Relaxed structures: PdSi

In PdSi, every Pd atom was replaced by Ge, Ru or Pt. Each began in the structure of PdSi, and the atoms and the lattice relaxed within its symmetry.

PdSi (P4/nmm), relaxed in PBEsol (our DFT code):
{"group": "P4/nmm", "origin": 2, "cell": {"a": 3.341, "c": 5.002}, "sites": [["Pd", "2c", 0.25, 0.25, 0.8343], ["Si", "2c", 0.25, 0.25, 0.3422]]}

GeSi (I4/mmm), relaxed in PBEsol (our DFT code):
{"group": "I4/mmm", "cell": {"a": 3.65, "c": 5.209}, "sites": [["Ge", "2a", 0, 0, 0], ["Si", "2b", 0, 0, 0.5]]}

GeSi (I4/mmm), relaxed in LDA (VASP):
{"group": "I4/mmm", "cell": {"a": 3.632, "c": 5.184}, "sites": [["Ge", "2a", 0, 0, 0], ["Si", "2b", 0, 0, 0.5]]}

GeSi (I4/mmm), relaxed in r2SCAN (VASP):
{"group": "I4/mmm", "cell": {"a": 3.669, "c": 5.232}, "sites": [["Ge", "2a", 0, 0, 0], ["Si", "2b", 0, 0, 0.5]]}

GeSi (I4/mmm), relaxed in TM (VASP):
{"group": "I4/mmm", "cell": {"a": 3.617, "c": 5.171}, "sites": [["Ge", "2a", 0, 0, 0], ["Si", "2b", 0, 0, 0.5]]}

RuSi (P4/nmm), relaxed in PBEsol (our DFT code):
{"group": "P4/nmm", "origin": 2, "cell": {"a": 3.077, "c": 5.503}, "sites": [["Ru", "2c", 0.25, 0.25, 0.8148], ["Si", "2c", 0.25, 0.25, 0.3667]]}

PtSi (P4/nmm), relaxed in TM (VASP):
{"group": "P4/nmm", "origin": 2, "cell": {"a": 3.382, "c": 4.955}, "sites": [["Pt", "2c", 0.25, 0.25, 0.8264], ["Si", "2c", 0.25, 0.25, 0.3377]]}

GeSi (P4/nmm), held on the lattice of PdSi, relaxed in PBEsol (our DFT code):
{"group": "P4/nmm", "origin": 2, "cell": {"a": 3.341, "c": 5.002}, "sites": [["Ge", "2c", 0.25, 0.25, 0.8188], ["Si", "2c", 0.25, 0.25, 0.3257]]}

GeSi (P4/nmm), held on the lattice of PdSi, relaxed in LDA (VASP):
{"group": "P4/nmm", "origin": 2, "cell": {"a": 3.33, "c": 4.968}, "sites": [["Ge", "2c", 0.25, 0.25, 0.8029], ["Si", "2c", 0.25, 0.25, 0.3075]]}

GeSi (P4/nmm), held on the lattice of PdSi, relaxed in r2SCAN (VASP):
{"group": "P4/nmm", "origin": 2, "cell": {"a": 3.376, "c": 4.992}, "sites": [["Ge", "2c", 0.25, 0.25, 0.7558], ["Si", "2c", 0.25, 0.25, 0.2559]]}
